Relaxed structures: Nb3Ga

In Nb3Ga, one Nb atom in 24 was replaced by Zr, Hf or W. All runs used one cell of 32 atoms, in which the atoms and the lattice relaxed.

Nb3Ga (Pm-3n), relaxed in PBE (VASP):
{"group": "Pm-3n", "cell": {"a": 5.175}, "sites": [["Ga", "2a", 0, 0, 0], ["Nb", "6d", 0, 0.25, 0.5]]}

Zr substituting for Nb in Nb3Ga (Pm-3n), 1 in 24, relaxed in PBE (VASP):
{"group": "I-4m2", "cell": {"a": 10.367, "c": 10.404}, "sites": [["Ga", "8i", 0, 0.251, 0.3769], ["Ga", "8i", 0, 0.2515, 0.8734], ["Nb", "2b", 0, 0, 0.5], ["Nb", "2c", 0, 0.5, 0.25], ["Nb", "2d", 0, 0.5, 0.75], ["Nb", "4e", 0, 0, 0.2593], ["Nb", "4f", 0, 0.5, 0.5021], ["Nb", "16j", 0.1236, 0.2522, 0.1287], ["Nb", "16j", 0.1263, 0.2512, 0.6239], ["Zr", "2a", 0, 0, 0]]}

Hf substituting for Nb in Nb3Ga (Pm-3n), 1 in 24, relaxed in PBE (VASP):
{"group": "I-4m2", "cell": {"a": 10.355, "c": 10.416}, "sites": [["Ga", "8i", 0, 0.2505, 0.8731], ["Ga", "8i", 0, 0.2514, 0.3772], ["Hf", "2a", 0, 0, 0], ["Nb", "2b", 0, 0, 0.5], ["Nb", "2c", 0, 0.5, 0.25], ["Nb", "2d", 0, 0.5, 0.75], ["Nb", "4e", 0, 0, 0.2609], ["Nb", "4f", 0, 0.5, 0.5028], ["Nb", "16j", 0.1227, 0.2514, 0.1287], ["Nb", "16j", 0.1267, 0.2516, 0.6237]]}

W substituting for Nb in Nb3Ga (Pm-3n), 1 in 24, relaxed in PBE (VASP):
{"group": "I-4m2", "cell": {"a": 10.323, "c": 10.359}, "sites": [["Ga", "8i", 0, 0.2484, 0.8747], ["Ga", "8i", 0, 0.2501, 0.3748], ["Nb", "2b", 0, 0, 0.5], ["Nb", "2c", 0, 0.5, 0.25], ["Nb", "2d", 0, 0.5, 0.75], ["Nb", "4e", 0, 0, 0.2493], ["Nb", "4f", 0, 0.5, 0.5004], ["Nb", "16j", 0.1236, 0.2479, 0.1235], ["Nb", "16j", 0.1252, 0.2497, 0.625], ["W", "2a", 0, 0, 0]]}

W substituting for Nb in Nb3Ga (Pm-3n), 1 in 24, relaxed in r2SCAN (VASP):
{"group": "I-4m2", "cell": {"a": 10.284, "c": 10.327}, "sites": [["Ga", "8i", 0, 0.2484, 0.8744], ["Ga", "8i", 0, 0.2502, 0.3749], ["Nb", "2b", 0, 0, 0.5], ["Nb", "2c", 0, 0.5, 0.25], ["Nb", "2d", 0, 0.5, 0.75], ["Nb", "4e", 0, 0, 0.2501], ["Nb", "4f", 0, 0.5, 0.5016], ["Nb", "16j", 0.1228, 0.2479, 0.1234], ["Nb", "16j", 0.1258, 0.2496, 0.6249], ["W", "2a", 0, 0, 0]]}
